Relaxed structures: LiTl4F5

In LiTl4F5, every Tl atom was replaced by Ag or In. Each began in the structure of LiTl4F5, and the atoms and the lattice relaxed within its symmetry.

LiTl4F5 (I4/m), relaxed in r2SCAN+rVV10:
{"group": "I4/m", "cell": {"a": 9.451, "c": 3.89}, "sites": [["F", "2b", 0, 0, 0.5], ["F", "8h", 0.142, 0.1666, 0], ["Li", "2a", 0, 0, 0], ["Tl", "8h", 0.0575, 0.7254, 0.5]]}

LiAg4F5 (I4/m), relaxed in PBEsol:
{"group": "I4/m", "cell": {"a": 7.396, "c": 4.53}, "sites": [["Ag", "8h", 0.041, 0.321, 0.5], ["F", "2b", 0, 0, 0.5], ["F", "8h", 0.1462, 0.224, 0], ["Li", "2a", 0, 0, 0]]}

LiIn4F5 (I4/m), unstable to distortion according to a learned potential, relaxed in PBEsol:
{"group": "I4/m", "cell": {"a": 9.046, "c": 3.981}, "sites": [["F", "2b", 0, 0, 0.5], ["F", "8h", 0.1617, 0.832, 0], ["In", "8h", 0.0733, 0.7079, 0.5], ["Li", "2a", 0, 0, 0]]}

LiIn4F5 (I4/m), unstable to distortion according to a learned potential, relaxed in r2SCAN+rVV10:
{"group": "I4/m", "cell": {"a": 9.034, "c": 3.96}, "sites": [["F", "2b", 0, 0, 0.5], ["F", "8h", 0.162, 0.8326, 0], ["In", "8h", 0.074, 0.7082, 0.5], ["Li", "2a", 0, 0, 0]]}
